Mn3Co (I4/mmm)

The starting structure is a calculated one from the Alexandria database (agm002289622).

We optimised the atoms and lattice with plane-wave PBEsol in VASP, keeping the symmetry. For comparison we relaxed it with the machine-learned potential PET-OMat-S.

Computing times, on virtual CPUs of a shared Intel Xeon server
Method | k-points | One run
PBEsol (VASP) | 11×11×11 | 87 s on 6 CPUs
r2SCAN (VASP) | 11×11×11 | 3.9 min on 12 CPUs
PET-OMat-S | n/a | under 1 s on 1 CPU
One run is the wall time to compute the 8-atom cell from scratch, at fixed geometry with those k-points, plus any analysis of its bands, orbitals and charges, which differs between methods.

The properties listed below are for a state with no moment on Co or Mn. The formation energy's elemental references include antiferromagnetic fcc Mn. The density of states is a broadened average over interpolated bands, and can be 20% or more from the value at the Fermi level itself.

Property | PBEsol | PET-OMat-S
Formation energy (eV/atom) | −0.021 | −0.069
Volume per atom (Å³) | 10.17 | 11.12
Bulk modulus (GPa) | n/a | 120
Density of states at E_F (states/eV per atom) | 1.44 | n/a

It has no band gap in PBEsol, and the states at the Fermi level are mainly Mn d and Co d.

At 0 K, PET-OMat-S finds no imaginary vibration in a supercell of 32 atoms.

data_Mn3Co
_symmetry_space_group_name_H-M 'I4/mmm'
_symmetry_Int_Tables_number 139
_cell_length_a 3.443
_cell_length_b 3.443
_cell_length_c 13.728
_cell_angle_alpha 90
_cell_angle_beta 90
_cell_angle_gamma 90
loop_
_atom_site_label
_atom_site_fract_x
_atom_site_fract_y
_atom_site_fract_z
Mn1 0 0.5 0
Mn2 0 0.5 0.25
Mn3 0 0 0.1256
Co1 0 0 0.3752